Magnetic moments of Rb2V2Sb2O7 (P-3m1)

The starting structure is that of K2Sb2Al2O7 (P-3m1), with Al replaced by V, and K replaced by Rb.

Method
VASP relaxed the atoms and the lattice in PBE+U, with PBE PAW potentials (O, V_pv, Rb_sv, Sb), a 520 eV cutoff, Gaussian smearing of 0.05 eV, U = 3.25 eV on V d and 4×3×2 k-points along the computed cell's own vectors. r2SCAN was run once at that geometry, with no U, from the same starting spins. The spins are collinear and spin–orbit coupling is left out, so no moment has an orbital part. An atom's moment is the part within a sphere round it, so the atoms' moments needn't add up to the cell's. In a test, such moments on V to Ni lay typically 0.2 to 0.4 μB from measured ordered moments. In a test, a search of spin orders like the one below ended with antiparallel spins for three in four known antiferromagnets, and with parallel ones for seven in eight ferromagnets.

Computing times, on virtual CPUs of a shared server
Method | k-points | Work | Runs | Total CPU time
PBE+U (VASP) | 4×3×2 | 1 cell of 26 atoms, relaxed | 9 | 5.9 h
r2SCAN (VASP) | 4×3×2 | 1 cell of 26 atoms, fixed geometry | 1 | 69 min
A total includes any relaxation, mostly from another method's geometry, and further runs for band edges, spin states, other properties or references, whose cells and meshes can differ.

The PBE+U formation energy is against the pure elements, each relaxed by the same method but with no U on V. It includes the fitted corrections of Wang et al. (2021) that the Materials Project uses: −0.687 eV for each O and −1.700 eV for each V. In a test on known compounds, such values lay typically 0.05 eV per atom from measured enthalpies, and over 0.18 in one case of ten. It doesn't show whether the crystal is stable against other compounds.

Results
Net spin moment of the 26-atom cell: PBE+U gives 0.00 μB, r2SCAN gives 0.00 μB
Formation energy: PBE+U gives −2.090 eV/atom
Volume: PBE+U gives 21.12 Å³ per atom

In PBE+U the state given has antiparallel spins that cancel, and a gap at the computed k-points. Its spins started with sizes of 3 μB on V. The cell was doubled to hold this order. The crystal was first relaxed from a start with parallel spins, and two other patterns of signs were then tried at that geometry. The lower lay 21 meV per atom of V below the first state, so it was relaxed in its turn and is the one given. The first had parallel spins, with a net moment of 8.00 μB for this cell. An order that wasn't tried may lie lower. The relaxation kept the symmetry of the atoms and their starting spins. Any distortions of under 0.02 Å were then averaged out.

Structure
The crystal is trigonal (P-3m1). Its 26-atom cell in JSON:
{"lattice_angstrom": [[-6.0348, 0.0, 0.0], [0.0, 0.0, -8.7067], [0.0, -10.4526, 0.0]], "species": ["O", "O", "O", "O", "O", "O", "O", "O", "O", "O", "O", "O", "O", "O", "V", "V", "V", "V", "Rb", "Rb", "Rb", "Rb", "Sb", "Sb", "Sb", "Sb"], "fractional": [[0.5, 0.7103, 0.675], [0.0, 0.2897, 0.825], [0.2375, 0.2897, 0.5875], [0.7375, 0.7103, 0.9125], [0.0, 0.0, 0.0], [0.2625, 0.7103, 0.9125], [0.7625, 0.2897, 0.5875], [0.0, 0.7103, 0.175], [0.5, 0.2897, 0.325], [0.7375, 0.2897, 0.0875], [0.2375, 0.7103, 0.4125], [0.5, 0.0, 0.5], [0.7625, 0.7103, 0.4125], [0.2625, 0.2897, 0.0875], [0.0, 0.7856, 0.0], [0.0, 0.2144, 0.0], [0.5, 0.7856, 0.5], [0.5, 0.2144, 0.5], [0.0, 0.595, 0.6667], [0.5, 0.405, 0.8333], [0.5, 0.595, 0.1667], [0.0, 0.405, 0.3333], [0.0, 0.165, 0.6667], [0.5, 0.835, 0.8333], [0.5, 0.165, 0.1667], [0.0, 0.835, 0.3333]]}

Spin moments in μB, in the same order of atoms:
PBE+U: 0.01 0.01 0.00 0.00 0.00 0.00 0.00 −0.01 −0.01 0.00 0.00 0.00 0.00 0.00 1.83 −1.83 −1.83 1.83 0.00 0.00 0.00 0.00 0.01 0.01 −0.01 −0.01
r2SCAN: 0.00 0.00 0.00 0.00 0.00 0.00 0.00 0.00 0.00 0.00 0.00 0.00 0.00 0.00 1.74 −1.74 −1.74 1.74 0.00 0.00 0.00 0.00 0.01 0.01 −0.01 −0.01